Tetragonal RuCoGeAl from first principles

RuCoGeAl was modelled from RuCoGaAl (P4mm; itself made from RuGa by substitution) by replacing Ga by Ge.

Method
Structure relaxed by PBE in the program VASP. Relaxed separately: the machine-learned potential MACE-MPA-0.

Computing times, on virtual CPUs of a shared server
Method | k-points | One run
PBE (VASP) | 13×13×7 | 2.6 min on 2 CPUs
MACE-MPA-0 | n/a | under 1 s on 1 CPU
One run is the wall time to compute the 4-atom cell from scratch, at fixed geometry with those k-points, plus any analysis of its bands, orbitals and charges, which differs between methods.

The density of states is a broadened average over interpolated bands, and can be 20% or more from the value at the Fermi level itself. The Fermi velocity is from interpolated bands, which at times puts it 10 to 20% too low. Bulk RuCoGeAl was computed with parallel spins. At its relaxed geometry under PBE, the lower of two antiparallel starts ends within 15 meV per magnetic atom, so the true order is left open.

Structure
The crystal is tetragonal (P4mm). Its primitive cell in extended XYZ format, in Å:
4
Lattice="2.9849 0 0 0 2.9849 0 0 0 5.7851" pbc="T T T"
Al 0 0 2.934
Co 1.492 1.492 4.373
Ge 0 0 5.74
Ru 1.492 1.492 1.416

Properties
Formation energy (eV/atom): PBE gives −0.394, MACE-MPA-0 gives −0.412
Spin moment per atom (μB): PBE gives 0.10
Volume per atom (Å³): PBE gives 12.89, MACE-MPA-0 gives 12.70
Bulk modulus (GPa): MACE-MPA-0 gives 215
Density of states at E_F (states/eV per atom): PBE gives 0.36
Mean Fermi velocity (10⁵ m/s): PBE gives 4.2

It has no band gap in PBE, and the states at the Fermi level are mainly Co d and Ru d.

Stability
At 0 K, MACE-MPA-0 finds no imaginary vibration in a supercell of 16 atoms.